Relaxed structures: VPd

The outermost plane of Pd on both faces of a (001) film of VPd was replaced by Co, Ni or Ag. The film has 8 atoms in its cell. They relaxed, at the in-plane lattice that an earlier step gave it.

A (001) film of VPd, about 12 Å thick, relaxed in PBEsol (our DFT code):
8
Lattice="3.0577 0 0 0 3.0577 0 0 0 23.1041" pbc="T T F"
Pd 1.529 0 6.484
V 0 1.529 7.893
V 1.529 0 9.315
Pd 0 1.529 10.69
Pd 1.529 0 12.414
V 0 1.529 13.789
V 1.529 0 15.211
Pd 0 1.529 16.62

A (001) film of VPd, about 12 Å thick, relaxed in r2SCAN (VASP):
8
Lattice="3.0577 0 0 0 3.0577 0 0 0 23.1041" pbc="T T F"
Pd 1.529 0 6.354
V 0 1.529 7.795
V 1.529 0 9.257
Pd 0 1.529 10.653
Pd 1.529 0 12.451
V 0 1.529 13.847
V 1.529 0 15.309
Pd 0 1.529 16.75

A (001) film of VPd, about 12 Å thick, relaxed in vdW-DF-cx (SIESTA):
8
Lattice="3.0577 0 0 0 3.0577 0 0 0 23.1041" pbc="T T F"
Pd 1.529 0 6.434
V 0 1.529 7.873
V 1.529 0 9.306
Pd 0 1.529 10.69
Pd 1.529 0 12.414
V 0 1.529 13.798
V 1.529 0 15.231
Pd 0 1.529 16.671

A (001) film of VPd, about 12 Å thick, with Co for the outermost Pd, relaxed in PBEsol (our DFT code):
8
Lattice="3.0577 0 0 0 3.0577 0 0 0 23.1357" pbc="T T F"
Co 1.529 0 6.81
V 0 1.529 7.808
V 1.529 0 9.311
Pd 0 1.529 10.688
Pd 1.529 0 12.447
V 0 1.529 13.824
V 1.529 0 15.328
Co 0 1.529 16.325

A (001) film of VPd, about 12 Å thick, with Co for the outermost Pd, relaxed in r2SCAN (VASP):
8
Lattice="3.0577 0 0 0 3.0577 0 0 0 23.1357" pbc="T T F"
Co 1.529 0 6.706
V 0 1.529 7.722
V 1.529 0 9.248
Pd 0 1.529 10.654
Pd 1.529 0 12.482
V 0 1.529 13.888
V 1.529 0 15.414
Co 0 1.529 16.43

A (001) film of VPd, about 12 Å thick, with Co for the outermost Pd, relaxed in vdW-DF-cx (SIESTA):
8
Lattice="3.0577 0 0 0 3.0577 0 0 0 23.1357" pbc="T T F"
Co 1.529 0 6.768
V 0 1.529 7.787
V 1.529 0 9.298
Pd 0 1.529 10.687
Pd 1.529 0 12.449
V 0 1.529 13.837
V 1.529 0 15.349
Co 0 1.529 16.368

A (001) film of VPd, about 12 Å thick, with Ni for the outermost Pd, relaxed in PBEsol (our DFT code):
8
Lattice="3.0577 0 0 0 3.0577 0 0 0 23.1357" pbc="T T F"
Ni 1.529 0 6.744
V 0 1.529 7.851
V 1.529 0 9.315
Pd 0 1.529 10.695
Pd 1.529 0 12.441
V 0 1.529 13.821
V 1.529 0 15.285
Ni 0 1.529 16.392

A (001) film of VPd, about 12 Å thick, with Ni for the outermost Pd, relaxed in r2SCAN (VASP):
8
Lattice="3.0577 0 0 0 3.0577 0 0 0 23.1357" pbc="T T F"
Ni 1.529 0 6.634
V 0 1.529 7.761
V 1.529 0 9.254
Pd 0 1.529 10.659
Pd 1.529 0 12.477
V 0 1.529 13.882
V 1.529 0 15.375
Ni 0 1.529 16.502

A (001) film of VPd, about 12 Å thick, with Ni for the outermost Pd, relaxed in vdW-DF-cx (SIESTA):
8
Lattice="3.0577 0 0 0 3.0577 0 0 0 23.1357" pbc="T T F"
Ni 1.529 0 6.703
V 0 1.529 7.827
V 1.529 0 9.301
Pd 0 1.529 10.693
Pd 1.529 0 12.443
V 0 1.529 13.834
V 1.529 0 15.309
Ni 0 1.529 16.432

A (001) film of VPd, about 12 Å thick, with Ag for the outermost Pd, relaxed in PBEsol (our DFT code):
8
Lattice="3.0577 0 0 0 3.0577 0 0 0 23.1357" pbc="T T F"
Ag 1.529 0 6.246
V 0 1.529 7.981
V 1.529 0 9.266
Pd 0 1.529 10.712
Pd 1.529 0 12.423
V 0 1.529 13.869
V 1.529 0 15.155
Ag 0 1.529 16.889

A (001) film of VPd, about 12 Å thick, with Ag for the outermost Pd, relaxed in r2SCAN (VASP):
8
Lattice="3.0577 0 0 0 3.0577 0 0 0 23.1357" pbc="T T F"
Ag 1.529 0 6.104
V 0 1.529 7.891
V 1.529 0 9.211
Pd 0 1.529 10.676
Pd 1.529 0 12.46
V 0 1.529 13.925
V 1.529 0 15.245
Ag 0 1.529 17.032

A (001) film of VPd, about 12 Å thick, with Ag for the outermost Pd, relaxed in vdW-DF-cx (SIESTA):
8
Lattice="3.0577 0 0 0 3.0577 0 0 0 23.1357" pbc="T T F"
Ag 1.529 0 6.182
V 0 1.529 7.955
V 1.529 0 9.256
Pd 0 1.529 10.71
Pd 1.529 0 12.425
V 0 1.529 13.88
V 1.529 0 15.18
Ag 0 1.529 16.953
